Relaxed structures: NiCu

Films of NiCu with (001) faces were cut to different thicknesses. Each has the bulk's composition, and bare surfaces. Indices refer to the conventional cell of the ordered crystal (C2/m). On the cubic axes of the simpler crystal in which Ni and Cu aren't told apart, (001) is of the type {311}. The in-plane lattice was held at the bulk's, and all atoms relaxed.

The (001) surface of NiCu (C2/m), 4.2 Å film, spin-polarized, relaxed in PBEsol (VASP):
4
Lattice="4.2852 0 0 -0.7171 2.373 0 0 0 16.2013" pbc="T T F"
Cu 2.893 0.874 6.572
Ni 0.742 0.224 7.601
Ni 2.113 1.933 8.6
Cu -0.038 1.283 9.63

The (001) surface of NiCu (C2/m), 8.5 Å film, spin-polarized, relaxed in PBEsol (VASP):
8
Lattice="4.2852 0 0 -0.7171 2.373 0 0 0 20.4509" pbc="T T F"
Cu 2.892 0.874 6.569
Ni 0.736 0.222 7.597
Ni 2.122 1.936 8.597
Cu -0.012 1.291 9.699
Cu 2.155 0.651 10.752
Ni 0.021 0.006 11.854
Ni 1.406 1.72 12.854
Cu 3.535 1.068 13.882

The (001) surface of NiCu (C2/m), 12.7 Å film, spin-polarized, relaxed in PBEsol (VASP):
12
Lattice="4.2852 0 0 -0.7171 2.373 0 0 0 24.7004" pbc="T T F"
Cu 2.897 0.875 6.574
Ni 0.74 0.224 7.598
Ni 2.122 1.936 8.599
Cu -0.013 1.291 9.699
Cu 2.154 0.651 10.752
Ni 0.012 0.004 11.851
Ni 1.418 1.723 12.85
Cu 3.561 1.076 13.949
Cu 1.443 0.436 15.002
Ni 2.876 2.164 16.101
Ni 0.69 1.503 17.103
Cu 2.818 0.852 18.127

The (001) surface of NiCu (C2/m), 17.0 Å film, spin-polarized, relaxed in PBEsol (VASP):
16
Lattice="4.2852 0 0 -0.7171 2.373 0 0 0 28.95" pbc="T T F"
Cu 2.902 0.877 6.579
Ni 0.745 0.225 7.597
Ni 2.126 1.937 8.605
Cu -0.01 1.292 9.697
Cu 2.156 0.652 10.753
Ni 0.015 0.004 11.85
Ni 1.418 1.723 12.851
Cu 3.561 1.076 13.948
Cu 1.441 0.435 15.002
Ni 2.867 2.161 16.099
Ni 0.702 1.507 17.1
Cu 2.846 0.86 18.197
Cu 0.727 0.22 19.253
Ni 2.159 1.947 20.345
Ni -0.028 1.286 21.353
Cu 2.101 0.635 22.371
